Trigonal In3Bi3S8 from first principles

This crystal was modelled from In3Bi3Se8 (R-3m) by replacing Se by S.

VASP relaxed the cell in r2SCAN, with PBE PAW potentials (S, In_d, Bi_d), a 450 eV cutoff, Gaussian smearing of 0.1 eV. A copy was also relaxed with PBEsol (VASP) and the machine-learned potential PET-OMAD-S.

Computing times, on virtual CPUs of a shared Intel Xeon server
Method | k-points | One run
r2SCAN (VASP) | 5×5×5 | 2.6 min on 6 CPUs
PBEsol (VASP) | 5×5×5 | 3.6 min on 2 CPUs
v2-sregTM (VASP) | 5×5×5 | 4.8 min on 2 CPUs
PET-OMAD-S | n/a | under 1 s on 1 CPU
One run is the wall time to compute the 14-atom cell from scratch, at fixed geometry with those k-points, plus any analysis of its bands, orbitals and charges, which differs between methods.

The formation energy's elemental references include the S8 molecule. The density of states is a broadened average over interpolated bands, and can be 20% or more from the value at the Fermi level itself. The k-mesh alone can make changes of about 3% in the density of states, so its trend here is hardly resolved.

The crystal is trigonal (R-3m). Its primitive cell in extended XYZ format, in Å:
14
Lattice="4.0851 2.3586 6.5045 -4.0851 2.3586 6.5045 0 -4.7171 6.5045" pbc="T T T"
S 0 0 4.843
S 0 0 14.67
S -2.166 1.25 8.08
S 2.166 -1.25 11.434
S 0 -2.501 8.08
S 0 2.501 11.434
S 2.166 1.25 8.08
S -2.166 -1.25 11.434
In 0 0 0
In 0 0 7.429
In 0 0 12.085
Bi 0 -2.359 3.252
Bi 2.043 1.179 3.252
Bi -2.043 1.179 3.252

At 0 K, PET-OMAD-S finds no imaginary vibration at the zone centre.

Formation energy (eV/atom): r2SCAN gives −0.483, PBEsol gives −0.401, PET-OMAD-S gives −0.414
Volume per atom (Å³): r2SCAN gives 26.86, PBEsol gives 26.33, PET-OMAD-S gives 25.40
Bulk modulus (GPa): PET-OMAD-S gives 41
Density of states within 0.4 eV of E_F (states/eV per atom): r2SCAN gives 0.23, PBEsol gives 0.23

It has no band gap in r2SCAN, and the states at the Fermi level are mainly In s and S p.